Relaxed structures: TiVSn

Films of TiVSn with (001) faces were cut to different thicknesses. Each has the bulk's composition, and bare surfaces. The in-plane lattice was held at the bulk's, and all atoms relaxed.

TiVSn (I4/mmm), relaxed in PBEsol:
{"group": "I4/mmm", "cell": {"a": 3.81, "c": 14.281}, "sites": [["Sn", "4e", 0, 0, 0.3604], ["Ti", "4e", 0, 0, 0.1647], ["V", "4c", 0, 0.5, 0]]}

The (001) surface of TiVSn (I4/mmm), 7.1 Å film, relaxed in r2SCAN:
6
Lattice="3.8469 0 0 0 3.8469 0 0 0 17.7044" pbc="T T F"
Sn 0 0 6.696
Ti 1.923 1.923 6.87
V 1.923 0 8.852
V 0 1.923 8.852
Ti 1.923 1.923 10.834
Sn 0 0 11.008

The (001) surface of TiVSn (I4/mmm), 7.1 Å film, relaxed in PBEsol:
6
Lattice="3.8104 0 0 0 3.8104 0 0 0 17.7044" pbc="T T F"
Sn 0 0 6.707
Ti 1.905 1.905 6.892
V 1.905 0 8.852
V 0 1.905 8.852
Ti 1.905 1.905 10.812
Sn 0 0 10.998

The (001) surface of TiVSn (I4/mmm), 14.3 Å film, relaxed in r2SCAN:
12
Lattice="3.8469 0 0 0 3.8469 0 0 0 24.8448" pbc="T T F"
Sn 0 0 6.7
Ti 1.923 1.923 6.835
V 1.923 0 8.837
V 0 1.923 8.837
Sn 0 0 10.865
Ti 1.923 1.923 11.149
Ti 0 0 13.696
Sn 1.923 1.923 13.98
V 1.923 0 16.008
V 0 1.923 16.008
Ti 0 0 18.01
Sn 1.923 1.923 18.144

The (001) surface of TiVSn (I4/mmm), 14.3 Å film, relaxed in PBEsol:
12
Lattice="3.8104 0 0 0 3.8104 0 0 0 24.8448" pbc="T T F"
Sn 0 0 6.73
Ti 1.905 1.905 6.884
V 1.905 0 8.861
V 0 1.905 8.861
Sn 0 0 10.874
Ti 1.905 1.905 11.167
Ti 0 0 13.678
Sn 1.905 1.905 13.971
V 1.905 0 15.984
V 0 1.905 15.984
Ti 0 0 17.96
Sn 1.905 1.905 18.115

The (001) surface of TiVSn (I4/mmm), 21.4 Å film, relaxed in r2SCAN:
18
Lattice="3.8469 0 0 0 3.8469 0 0 0 31.9852" pbc="T T F"
Sn 0 0 6.678
Ti 1.923 1.923 6.815
V 1.923 0 8.813
V 0 1.923 8.813
Sn 0 0 10.837
Ti 1.923 1.923 11.144
Ti 0 0 13.654
Sn 1.923 1.923 13.981
V 1.923 0 15.993
V 0 1.923 15.993
Sn 1.923 1.923 18.004
Ti 0 0 18.331
Ti 1.923 1.923 20.841
Sn 0 0 21.148
V 1.923 0 23.172
V 0 1.923 23.172
Ti 1.923 1.923 25.17
Sn 0 0 25.308

The (001) surface of TiVSn (I4/mmm), 21.4 Å film, relaxed in PBEsol:
18
Lattice="3.8104 0 0 0 3.8104 0 0 0 31.9852" pbc="T T F"
Sn 0 0 6.728
Ti 1.905 1.905 6.889
V 1.905 0 8.86
V 0 1.905 8.86
Sn 0 0 10.871
Ti 1.905 1.905 11.188
Ti 0 0 13.662
Sn 1.905 1.905 13.996
V 1.905 0 15.993
V 0 1.905 15.993
Sn 1.905 1.905 17.989
Ti 0 0 18.323
Ti 1.905 1.905 20.797
Sn 0 0 21.114
V 1.905 0 23.126
V 0 1.905 23.126
Ti 1.905 1.905 25.096
Sn 0 0 25.257
